Monoclinic Co4Ni3Cu from first principles

Co4Ni3Cu was derived from Co4Ni3Ag (P2/m; itself made from Ni by substitution) by replacing Ag by Cu.

How was it computed?
We optimised the atoms and lattice with plane-wave PBEsol in VASP, keeping the symmetry. For comparison we relaxed it with the machine-learned potential MACE-MPA-0.

Computing times, on virtual CPUs of a shared AMD EPYC server
Method | k-points | One run
PBEsol (VASP) | 8×14×5 | not given
MACE-MPA-0 | n/a | under 1 s on 1 CPU
PBEsol+DMFT (w2dynamics) | 14×8×4 | 19 min on 16 CPUs
One run is the wall time to compute the 8-atom cell from scratch, at fixed geometry with those k-points, plus any analysis of its bands, orbitals and charges, which differs between methods. DMFT's k-points and times are for primitive cells, which can have fewer atoms, and one run covers its bands and all the iterations of its loop.

The density of states is a broadened average over interpolated bands, and can be 20% or more from the value at the Fermi level itself. The spins were started parallel, and another order may lie lower.

What does the calculation predict?
Property | Method and value
Formation energy (eV/atom) | PBEsol gives 0.042, MACE-MPA-0 gives 0.040
Spin moment per atom (μB) | PBEsol gives 1.03
Volume per atom (Å³) | PBEsol gives 10.48, MACE-MPA-0 gives 11.07
Bulk modulus (GPa) | MACE-MPA-0 gives 207
Density of states at E_F (states/eV per atom) | PBEsol gives 1.05

It has no band gap in PBEsol, and the states at the Fermi level are mainly Co d and Ni d. Dynamical mean-field theory (PBEsol+DMFT in w2dynamics; U = 7.3 eV and J = 0.88 eV on Co d; U = 8.5 eV and J = 0.93 eV on Ni d) describes the paramagnet at 600 K. Such results depend on U and J. The paramagnet is a metal whose quasiparticles are damped, so its mass enhancement is rough. It has a mass enhancement of 2.4 and unscreened d moments of up to 1.0 μB.

What is known of its stability?
At 0 K, MACE-MPA-0 finds no imaginary vibration in a supercell of 64 atoms. In PBEsol it is unstable against its elements.

Where are the atoms?
data_Co4Ni3Cu
_symmetry_space_group_name_H-M 'P2/m'
_symmetry_Int_Tables_number 10
_cell_length_a 4.29
_cell_length_b 2.439
_cell_length_c 8.137
_cell_angle_alpha 90
_cell_angle_beta 99.87
_cell_angle_gamma 90
loop_
_atom_site_label
_atom_site_fract_x
_atom_site_fract_y
_atom_site_fract_z
Co1 0.2411 0.5 0.7497
Co2 0 0.5 0
Co3 0 0 0.5
Ni1 0.2508 0 0.2456
Ni2 0.5 0 0
Cu1 0.5 0.5 0.5